Relaxed structures: Ba3ZrTi2O9

A uniaxial stress strained Ba3ZrTi2O9 along [100]. Positive strain is tensile. The atoms and the rest of the lattice relaxed, so that the only stress is the imposed one.

Ba3ZrTi2O9 (P4mm), -1.2% uniaxial strain along [100], relaxed in PBEsol (VASP):
{"group": "Pmm2", "cell": {"a": 4.005, "b": 4.063, "c": 12.21}, "sites": [["Ba", "1d", 0.5, 0.5, 0.194], ["Ba", "1d", 0.5, 0.5, 0.5178], ["Ba", "1d", 0.5, 0.5, 0.872], ["O", "1a", 0, 0, 0.1872], ["O", "1a", 0, 0, 0.511], ["O", "1a", 0, 0, 0.8652], ["O", "1b", 0, 0.5, 0.027], ["O", "1b", 0, 0.5, 0.3525], ["O", "1b", 0, 0.5, 0.6865], ["O", "1c", 0.5, 0, 0.0264], ["O", "1c", 0.5, 0, 0.3514], ["O", "1c", 0.5, 0, 0.6791], ["Ti", "1a", 0, 0, 0.0337], ["Ti", "1a", 0, 0, 0.3591], ["Zr", "1a", 0, 0, 0.697]]}

Ba3ZrTi2O9 (P4mm), +1.2% uniaxial strain along [100], relaxed in PBEsol (VASP):
{"group": "Pmm2", "cell": {"a": 4.044, "b": 4.102, "c": 12.079}, "sites": [["Ba", "1d", 0.5, 0.5, 0.1304], ["Ba", "1d", 0.5, 0.5, 0.4838], ["Ba", "1d", 0.5, 0.5, 0.8076], ["O", "1a", 0, 0, 0.1337], ["O", "1a", 0, 0, 0.4876], ["O", "1a", 0, 0, 0.8111], ["O", "1b", 0, 0.5, 0.311], ["O", "1b", 0, 0.5, 0.647], ["O", "1b", 0, 0.5, 0.9726], ["O", "1c", 0.5, 0, 0.3161], ["O", "1c", 0.5, 0, 0.6477], ["O", "1c", 0.5, 0, 0.973], ["Ti", "1a", 0, 0, 0.6436], ["Ti", "1a", 0, 0, 0.9689], ["Zr", "1a", 0, 0, 0.306]]}

Ba3ZrTi2O9 (P4mm), +2.4% uniaxial strain along [100], relaxed in PBEsol (VASP):
{"group": "Pmm2", "cell": {"a": 4.033, "b": 4.151, "c": 12.044}, "sites": [["Ba", "1d", 0.5, 0.5, 0.1305], ["Ba", "1d", 0.5, 0.5, 0.484], ["Ba", "1d", 0.5, 0.5, 0.8077], ["O", "1a", 0, 0, 0.1335], ["O", "1a", 0, 0, 0.4875], ["O", "1a", 0, 0, 0.8109], ["O", "1b", 0, 0.5, 0.3094], ["O", "1b", 0, 0.5, 0.6467], ["O", "1b", 0, 0.5, 0.9725], ["O", "1c", 0.5, 0, 0.317], ["O", "1c", 0.5, 0, 0.6478], ["O", "1c", 0.5, 0, 0.973], ["Ti", "1a", 0, 0, 0.6439], ["Ti", "1a", 0, 0, 0.9693], ["Zr", "1a", 0, 0, 0.3064]]}

Ba3ZrTi2O9 (P4mm), +2.4% uniaxial strain along [100], other dimensions held, relaxed in PBEsol (VASP):
{"group": "Pmm2", "cell": {"a": 4.053, "b": 4.151, "c": 12.135}, "sites": [["Ba", "1d", 0.5, 0.5, 0.1291], ["Ba", "1d", 0.5, 0.5, 0.4833], ["Ba", "1d", 0.5, 0.5, 0.8071], ["O", "1a", 0, 0, 0.1343], ["O", "1a", 0, 0, 0.4884], ["O", "1a", 0, 0, 0.812], ["O", "1b", 0, 0.5, 0.311], ["O", "1b", 0, 0.5, 0.647], ["O", "1b", 0, 0.5, 0.9727], ["O", "1c", 0.5, 0, 0.318], ["O", "1c", 0.5, 0, 0.6481], ["O", "1c", 0.5, 0, 0.9733], ["Ti", "1a", 0, 0, 0.6426], ["Ti", "1a", 0, 0, 0.968], ["Zr", "1a", 0, 0, 0.305]]}
